Computed properties of AlYCu2 (Fm-3m)

This crystal was modelled from LaYAg2 (Fm-3m) by replacing La by Al, then replacing Ag by Cu.

Structure relaxed by PBEsol in the program VASP. Relaxed separately: the hybrid HSE06 (VASP), the machine-learned potential PET-OMAD-S and r2SCAN (GPAW).

Computing times, on virtual CPUs of a shared Intel Xeon server
Method | k-points | One run
PBEsol (VASP) | 9×9×9 | not given
r2SCAN (GPAW) | 9×9×9 | 63 s on 2 CPUs
OFR2 (VASP) | 9×9×9 | not given
HSE06 (VASP) | 8×8×8 | not given
PET-OMAD-S | n/a | under 1 s on 1 CPU
One run is the wall time to compute the 4-atom cell from scratch, at fixed geometry with those k-points, plus any analysis of its bands, orbitals and charges, which differs between methods. HSE06 (VASP) takes its exact exchange from every second k-point along each axis.

The Fermi velocity is from interpolated bands, which at times puts it 10 to 20% too low. HSE06 tends to make a metal's bands too wide and its moments too large, so a GGA is often nearer to measurement. The density of states is a broadened average over interpolated bands, and can be 20% or more from the value at the Fermi level itself.

The crystal is cubic (Fm-3m). Its primitive cell in JSON:
{"lattice_angstrom": [[0.0, 3.19, 3.19], [3.19, 0.0, 3.19], [3.19, 3.19, 0.0]], "species": ["Y", "Cu", "Cu", "Al"], "fractional": [[0.5, 0.5, 0.5], [0.25, 0.25, 0.25], [0.75, 0.75, 0.75], [0.0, 0.0, 0.0]]}

At 0 K, PBEsol finds no imaginary vibration at the zone centre.

Property | PBEsol | HSE06 | PET-OMAD-S | r2SCAN
Formation energy (eV/atom) | −0.359 | −0.407 | −0.354 | −0.379
Volume per atom (Å³) | 16.23 | 16.85 | 16.20 | 16.59
Bulk modulus (GPa) | 103 | n/a | 95 | 101
Density of states at E_F (states/eV per atom) | 0.38 | 0.27 | n/a | 0.35
Shear modulus (GPa) | 30 | n/a | 20 | 29
Debye temperature from elasticity (K) | 290 | n/a | 240 | 286
Highest phonon at Γ (cm⁻¹) | 242 | n/a | 238 | 244
Mean Fermi velocity (10⁵ m/s) | 6.2 | 8.1 | n/a | 6.6

It has no band gap in PBEsol. It has none in HSE06 either.